InTiCN (P4/mmm)

The starting structure is that of TiN (Fm-3m), with 1/2 of the N replaced by C and 1/2 of the Ti replaced by In in one ordered arrangement.

PBE: plane-wave DFT (ABINIT), gave the structure
SevenNet-0: machine-learned potential, relaxed for itself
AM05: plane-wave DFT (VASP), relaxed for itself

Computing times, on virtual CPUs of a shared server
Method | k-points | One run
PBE (ABINIT) | 12×12×8 | 2.3 min on 8 CPUs
AM05 (VASP) | 12×12×8 | not given
rSCAN (VASP) | 12×12×8 | not given
SevenNet-0 | n/a | under 1 s on 1 CPU
One run is the wall time to compute the 4-atom cell from scratch, at fixed geometry with those k-points, plus any analysis of its bands, orbitals and charges, which differs between methods.

A machine-learned potential finds that this structure, once disturbed, distorts and gains at least 211 meV per atom. The density of states is a broadened average over interpolated bands, and can be 20% or more from the value at the Fermi level itself. The formation energy's elemental references include diamond-cubic C. The Fermi velocity is from interpolated bands, which at times puts it 10 to 20% too low.

data_InTiCN
_symmetry_space_group_name_H-M 'P4/mmm'
_symmetry_Int_Tables_number 123
_cell_length_a 3.162
_cell_length_b 3.162
_cell_length_c 4.767
_cell_angle_alpha 90
_cell_angle_beta 90
_cell_angle_gamma 90
loop_
_atom_site_label
_atom_site_fract_x
_atom_site_fract_y
_atom_site_fract_z
C1 0 0 0.5
N1 0.5 0.5 0
Ti1 0 0 0
In1 0.5 0.5 0.5

Property | PBE | SevenNet-0 | AM05
Formation energy (eV/atom) | 0.118 | −0.071 | n/a
Volume per atom (Å³) | 11.92 | 11.76 | 11.50
Bulk modulus (GPa) | n/a | 211 | n/a
Density of states at E_F (states/eV per atom) | 0.32 | n/a | 0.33
Mean Fermi velocity (10⁵ m/s) | 5.2 | n/a | 5.3

It has no band gap in PBE, and the states at the Fermi level are mainly Ti d.

At 0 K, SevenNet-0 finds it unstable, with imaginary vibration at the zone centre (down to 259i cm⁻¹). In PBE it is unstable against its elements.